Relaxed structures: In2Ga3AlN6

In In2Ga3AlN6, one In atom in 4 (site 1 of 2) was replaced by Si, Cd or Sn. All runs used one cell of 24 atoms, in which the atoms and the lattice relaxed.

In2Ga3AlN6 (P1), relaxed in PBEsol (VASP):
24
Lattice="-0.0031 -3.2727 5.2805 0.0029 -3.2727 -5.2806 8.6379 1.6366 -0.0048" pbc="T T T"
N 1.978 -3.273 -4.603
Ga 2.011 -3.273 -2.626
In 7.761 -3.272 -2.624
Ga 4.679 -1.636 -2.628
N 6.528 -1.636 -2.114
N 1.157 -4.909 -1.95
N 1.157 -1.636 -1.95
N 3.832 -3.273 -1.903
Ga 1.083 -4.909 0.014
In 6.62 -4.909 0.018
Al 3.763 -3.273 0.026
Ga 1.083 -1.636 0.014
In 6.62 -1.636 0.018
Al 3.763 0 0.026
N 7.865 -3.272 0.526
N 7.865 0 0.526
N 4.559 -4.909 0.673
N 1.975 -3.273 0.677
N 4.559 -1.636 0.673
Ga 2.008 -3.273 2.655
In 7.758 -3.272 2.656
Ga 4.676 -1.636 2.653
N 6.525 -1.636 3.167
N 3.829 -3.273 3.377

In2Ga3AlN6 (P1), relaxed in r2SCAN (VASP):
24
Lattice="-0.0036 -3.2778 5.2826 0.0028 -3.279 -5.2834 8.667 1.6402 -0.005" pbc="T T T"
N 1.992 -3.278 -4.608
Ga 2.022 -3.276 -2.626
In 7.789 -3.278 -2.626
Ga 4.693 -1.64 -2.625
N 6.549 -1.639 -2.121
N 1.161 -4.915 -1.954
N 1.161 -1.637 -1.954
N 3.844 -3.279 -1.896
Ga 1.088 -4.916 0.016
In 6.639 -4.918 0.018
Al 3.773 -3.279 0.028
Ga 1.088 -1.637 0.016
In 6.639 -1.64 0.018
Al 3.773 0 0.029
N 7.891 -3.279 0.52
N 7.892 -0.001 0.521
N 4.567 -4.918 0.669
N 1.989 -3.277 0.675
N 4.568 -1.64 0.67
Ga 2.019 -3.275 2.657
In 7.785 -3.278 2.657
Ga 4.689 -1.64 2.658
N 6.546 -1.638 3.162
N 3.84 -3.278 3.387

Si substituting for In (site 1 of 2) in In2Ga3AlN6 (P1), 1 in 4, relaxed in PBEsol (VASP):
24
Lattice="0.0042 -3.2394 5.2824 -0.0026 -3.2431 -5.2847 8.4238 1.6185 0.0064" pbc="T T T"
N 1.926 -3.213 -4.617
Si 7.523 -3.244 -2.669
Ga 1.881 -3.239 -2.64
Ga 4.591 -1.667 -2.641
N 6.523 -1.867 -2.194
N 0.811 -4.863 -2.023
N 3.696 -3.271 -1.898
N 1.111 -1.615 -1.887
Ga 0.985 -4.863 -0.011
In 6.513 -4.924 -0.018
Al 3.683 -3.255 0.035
In 6.507 -1.558 -0.02
Al 3.709 0.009 0.017
Ga 1.07 -1.619 0.072
N 7.612 -3.24 0.578
N 4.477 -4.859 0.685
N 1.914 -3.271 0.679
N 4.455 -1.628 0.671
N 7.738 0.002 0.883
Ga 1.916 -3.242 2.649
Ga 4.615 -1.582 2.627
In 7.53 -3.242 2.673
N 6.536 -1.38 3.09
N 3.783 -3.22 3.364

Cd substituting for In (site 1 of 2) in In2Ga3AlN6 (P1), 1 in 4, relaxed in PBEsol (VASP):
24
Lattice="-0.003 -3.2416 5.2826 0.0024 -3.2413 -5.2825 8.7257 1.6215 -0.0043" pbc="T T T"
N 2.008 -3.243 -4.602
Ga 2.034 -3.25 -2.626
Cd 7.886 -3.241 -2.64
Ga 4.71 -1.616 -2.633
N 6.544 -1.596 -2.099
N 1.175 -1.621 -1.958
N 1.223 -4.86 -1.929
N 3.866 -3.236 -1.906
Ga 1.095 -4.862 0.007
In 6.68 -4.851 0.027
Al 3.794 -3.241 0.023
Ga 1.1 -1.62 0.009
In 6.68 -1.63 0.029
Al 3.797 0 0.024
N 7.956 0.001 0.431
N 7.96 -3.241 0.563
N 4.609 -4.86 0.672
N 2.003 -3.239 0.679
N 4.61 -1.622 0.675
Ga 2.025 -3.232 2.655
In 7.858 -3.241 2.694
Ga 4.703 -1.625 2.653
N 6.538 -1.645 3.182
N 3.848 -3.247 3.379

Sn substituting for In (site 1 of 2) in In2Ga3AlN6 (P1), 1 in 4, relaxed in PBEsol (VASP):
24
Lattice="0.0018 -3.2782 5.314 0.0017 -3.2787 -5.3143 8.6522 1.6346 0.0003" pbc="T T T"
N 1.985 -3.277 -4.631
Ga 4.675 -1.645 -2.651
Ga 2.013 -3.27 -2.645
Sn 7.765 -3.278 -2.631
N 6.559 -1.658 -2.134
N 1.136 -4.922 -1.964
N 3.835 -3.283 -1.911
N 1.16 -1.644 -1.944
Ga 1.086 -4.922 0.022
In 6.631 -4.928 0.017
Al 3.77 -3.284 0.026
Ga 1.103 -1.643 0.021
In 6.628 -1.636 0.02
Al 3.774 0 0.025
N 7.874 -3.282 0.516
N 7.891 -0.003 0.602
N 4.566 -4.919 0.683
N 1.982 -3.287 0.685
N 4.559 -1.643 0.679
Ga 2.017 -3.295 2.67
In 7.791 -3.275 2.65
Ga 4.671 -1.637 2.659
N 6.555 -1.617 3.177
N 3.845 -3.277 3.401

Sn substituting for In (site 1 of 2) in In2Ga3AlN6 (P1), 1 in 4, relaxed in r2SCAN (VASP):
24
Lattice="0.0025 -3.2825 5.3147 -0.0004 -3.2824 -5.3146 8.6879 1.6384 0.0025" pbc="T T T"
N 1.997 -3.28 -4.634
Ga 2.026 -3.273 -2.644
Sn 7.799 -3.282 -2.631
Ga 4.694 -1.647 -2.646
N 6.585 -1.662 -2.138
N 1.144 -4.926 -1.966
N 3.849 -3.287 -1.902
N 1.168 -1.643 -1.947
Ga 1.09 -4.926 0.023
In 6.653 -4.931 0.02
Al 3.78 -3.286 0.031
Ga 1.104 -1.643 0.021
In 6.65 -1.639 0.022
Al 3.784 0 0.03
N 7.907 -3.285 0.515
N 7.92 -0.002 0.597
N 4.576 -4.924 0.681
N 1.996 -3.289 0.683
N 4.57 -1.645 0.678
Ga 2.031 -3.295 2.673
In 7.825 -3.28 2.656
Ga 4.691 -1.64 2.666
N 6.581 -1.617 3.174
N 3.861 -3.282 3.411
